Relaxed structures: Sc3InAlN5

Biaxial strain was applied to Sc3InAlN5 in the (10-10) plane. Positive strain is tensile. The atoms and the rest of the lattice relaxed, so that the only stress is the imposed one.

Sc3InAlN5 (R3m), -1.5% biaxial strain in the (10-10) plane, relaxed in r2SCAN (VASP):
{"group": "Cm", "cell": {"a": 5.528, "b": 3.115, "c": 12.742, "beta": 98.69}, "sites": [["Al", "2a", 0.3998, 0, 0.1993], ["In", "2a", 0.1976, 0, 0.5971], ["N", "2a", 0.0903, 0, 0.2869], ["N", "2a", 0.2094, 0.5, 0.1117], ["N", "2a", 0.3052, 0, 0.9073], ["N", "2a", 0.4014, 0.5, 0.7055], ["N", "2a", 0.4936, 0, 0.4885], ["Sc", "2a", 0.0074, 0, 0.0099], ["Sc", "2a", 0.1037, 0.5, 0.8046], ["Sc", "2a", 0.2917, 0.5, 0.3892]]}

Sc3InAlN5 (R3m), -1.5% biaxial strain in the (10-10) plane, relaxed in PBEsol (VASP):
{"group": "Cm", "cell": {"a": 5.504, "b": 3.101, "c": 12.656, "beta": 98.65}, "sites": [["Al", "2a", 0.3997, 0, 0.1991], ["In", "2a", 0.1977, 0, 0.5973], ["N", "2a", 0.0909, 0, 0.2874], ["N", "2a", 0.2086, 0.5, 0.111], ["N", "2a", 0.3051, 0, 0.9073], ["N", "2a", 0.4018, 0.5, 0.7063], ["N", "2a", 0.4935, 0, 0.4879], ["Sc", "2a", 0.0071, 0, 0.0096], ["Sc", "2a", 0.1039, 0.5, 0.8048], ["Sc", "2a", 0.2917, 0.5, 0.3893]]}

Sc3InAlN5 (R3m), -0.75% biaxial strain in the (10-10) plane, relaxed in r2SCAN (VASP):
{"group": "Cm", "cell": {"a": 5.502, "b": 3.138, "c": 12.831, "beta": 98.42}, "sites": [["Al", "2a", 0.3997, 0, 0.1993], ["In", "2a", 0.1983, 0, 0.5971], ["N", "2a", 0.0929, 0, 0.2869], ["N", "2a", 0.2067, 0.5, 0.1117], ["N", "2a", 0.3038, 0, 0.9073], ["N", "2a", 0.4016, 0.5, 0.7055], ["N", "2a", 0.4949, 0, 0.4886], ["Sc", "2a", 0.0054, 0, 0.0098], ["Sc", "2a", 0.1026, 0.5, 0.8047], ["Sc", "2a", 0.294, 0.5, 0.3892]]}

Sc3InAlN5 (R3m), -0.75% biaxial strain in the (10-10) plane, relaxed in PBEsol (VASP):
{"group": "Cm", "cell": {"a": 5.478, "b": 3.125, "c": 12.744, "beta": 98.41}, "sites": [["Al", "2a", 0.3997, 0, 0.1991], ["In", "2a", 0.1984, 0, 0.5973], ["N", "2a", 0.0933, 0, 0.2874], ["N", "2a", 0.2062, 0.5, 0.111], ["N", "2a", 0.3037, 0, 0.9072], ["N", "2a", 0.4019, 0.5, 0.7063], ["N", "2a", 0.4948, 0, 0.488], ["Sc", "2a", 0.0052, 0, 0.0095], ["Sc", "2a", 0.1027, 0.5, 0.8048], ["Sc", "2a", 0.294, 0.5, 0.3893]]}

Sc3InAlN5 (R3m), +0.75% biaxial strain in the (10-10) plane, relaxed in r2SCAN (VASP):
{"group": "Cm", "cell": {"a": 5.453, "b": 3.186, "c": 13.004, "beta": 97.8}, "sites": [["Al", "2a", 0.3997, 0, 0.1993], ["In", "2a", 0.1999, 0, 0.5972], ["N", "2a", 0.0985, 0, 0.287], ["N", "2a", 0.2009, 0.5, 0.1116], ["N", "2a", 0.3009, 0, 0.9072], ["N", "2a", 0.4022, 0.5, 0.7055], ["N", "2a", 0.4975, 0, 0.4886], ["Sc", "2a", 0.001, 0, 0.0096], ["Sc", "2a", 0.1006, 0.5, 0.8047], ["Sc", "2a", 0.2989, 0.5, 0.3893]]}

Sc3InAlN5 (R3m), +0.75% biaxial strain in the (10-10) plane, relaxed in PBEsol (VASP):
{"group": "Cm", "cell": {"a": 5.43, "b": 3.172, "c": 12.919, "beta": 97.85}, "sites": [["Al", "2a", 0.3996, 0, 0.1991], ["In", "2a", 0.1999, 0, 0.5973], ["N", "2a", 0.0984, 0, 0.2875], ["N", "2a", 0.2009, 0.5, 0.1108], ["N", "2a", 0.301, 0, 0.9072], ["N", "2a", 0.4025, 0.5, 0.7064], ["N", "2a", 0.4972, 0, 0.488], ["Sc", "2a", 0.001, 0, 0.0093], ["Sc", "2a", 0.1006, 0.5, 0.8049], ["Sc", "2a", 0.2989, 0.5, 0.3894]]}

Sc3InAlN5 (R3m), +1.5% biaxial strain in the (10-10) plane, relaxed in r2SCAN (VASP):
{"group": "Cm", "cell": {"a": 5.43, "b": 3.21, "c": 13.09, "beta": 97.44}, "sites": [["Al", "2a", 0.3996, 0, 0.1992], ["In", "2a", 0.2008, 0, 0.5972], ["N", "2a", 0.1013, 0, 0.2871], ["N", "2a", 0.1977, 0.5, 0.1115], ["N", "2a", 0.2995, 0, 0.9071], ["N", "2a", 0.4027, 0.5, 0.7056], ["N", "2a", 0.4987, 0, 0.4887], ["Sc", "2a", 0.0997, 0.5, 0.8047], ["Sc", "2a", 0.3014, 0.5, 0.3894], ["Sc", "2a", 0.4985, 0.5, 0.0095]]}

Sc3InAlN5 (R3m), +1.5% biaxial strain in the (10-10) plane, relaxed in PBEsol (VASP):
{"group": "Cm", "cell": {"a": 5.407, "b": 3.196, "c": 13.005, "beta": 97.52}, "sites": [["Al", "2a", 0.3995, 0, 0.1991], ["In", "2a", 0.2007, 0, 0.5974], ["N", "2a", 0.101, 0, 0.2876], ["N", "2a", 0.1981, 0.5, 0.1107], ["N", "2a", 0.2997, 0, 0.9071], ["N", "2a", 0.403, 0.5, 0.7064], ["N", "2a", 0.4983, 0, 0.4881], ["Sc", "2a", 0.0997, 0.5, 0.8049], ["Sc", "2a", 0.3013, 0.5, 0.3895], ["Sc", "2a", 0.4987, 0.5, 0.0092]]}

Sc3InAlN5 (R3m), +1.5% biaxial strain in the (10-10) plane, other dimensions held, relaxed in r2SCAN (VASP):
{"group": "Cm", "cell": {"a": 5.477, "b": 3.21, "c": 13.108, "beta": 98.01}, "sites": [["Al", "2a", 0.1001, 0.5, 0.8007], ["In", "2a", 0.3, 0.5, 0.4028], ["N", "2a", 0.0016, 0.5, 0.5113], ["N", "2a", 0.0985, 0, 0.2945], ["N", "2a", 0.1997, 0.5, 0.0929], ["N", "2a", 0.2995, 0, 0.8886], ["N", "2a", 0.4007, 0.5, 0.7128], ["Sc", "2a", 0.2001, 0, 0.6105], ["Sc", "2a", 0.4002, 0, 0.1953], ["Sc", "2a", 0.4995, 0.5, 0.9905]]}

Sc3InAlN5 (R3m), +1.5% biaxial strain in the (10-10) plane, other dimensions held, relaxed in PBEsol (VASP):
{"group": "Cm", "cell": {"a": 5.453, "b": 3.196, "c": 13.021, "beta": 98.03}, "sites": [["Al", "2a", 0.1001, 0.5, 0.8009], ["In", "2a", 0.3, 0.5, 0.4026], ["N", "2a", 0.0019, 0.5, 0.5119], ["N", "2a", 0.0982, 0, 0.2936], ["N", "2a", 0.1996, 0.5, 0.0929], ["N", "2a", 0.2995, 0, 0.8894], ["N", "2a", 0.4008, 0.5, 0.7123], ["Sc", "2a", 0.2001, 0, 0.6105], ["Sc", "2a", 0.4003, 0, 0.1951], ["Sc", "2a", 0.4995, 0.5, 0.9908]]}
